Relaxed structures: SnSi2CGe2

Biaxial strain was applied to SnSi2CGe2 in the (100) plane. Positive strain is tensile. Indices refer to the conventional cell of the ordered crystal (Imm2). The atoms and the rest of the lattice relaxed, so that the only stress is the imposed one.

SnSi2CGe2 (Imm2), +1.2% biaxial strain in the (100) plane, relaxed in PBE (GPAW):
{"group": "Imm2", "cell": {"a": 3.821, "b": 11.461, "c": 5.491}, "sites": [["C", "2a", 0, 0, 0.2081], ["Ge", "4d", 0, 0.3243, 0.2685], ["Si", "4d", 0, 0.1433, 0.0302], ["Sn", "2b", 0, 0.5, 0.9444]]}

SnSi2CGe2 (Imm2), +2.4% biaxial strain in the (100) plane, relaxed in PBE (GPAW):
{"group": "Imm2", "cell": {"a": 3.804, "b": 11.597, "c": 5.556}, "sites": [["C", "2a", 0, 0, 0.7933], ["Ge", "4d", 0, 0.3242, 0.732], ["Si", "4d", 0, 0.143, 0.9689], ["Sn", "2b", 0, 0.5, 0.0549]]}

SnSi2CGe2 (Imm2), +3.6% biaxial strain in the (100) plane, relaxed in PBE (GPAW):
{"group": "Imm2", "cell": {"a": 3.789, "b": 11.732, "c": 5.621}, "sites": [["C", "2a", 0, 0, 0.2054], ["Ge", "4d", 0, 0.3241, 0.2676], ["Si", "4d", 0, 0.1427, 0.032], ["Sn", "2b", 0, 0.5, 0.9454]]}

SnSi2CGe2 (Imm2), +3.6% biaxial strain in the (100) plane, other dimensions held, relaxed in PBE (GPAW):
{"group": "Imm2", "cell": {"a": 3.84, "b": 11.732, "c": 5.621}, "sites": [["C", "2a", 0, 0, 0.2052], ["Ge", "4d", 0, 0.3243, 0.2687], ["Si", "4d", 0, 0.1428, 0.0315], ["Sn", "2b", 0, 0.5, 0.9444]]}
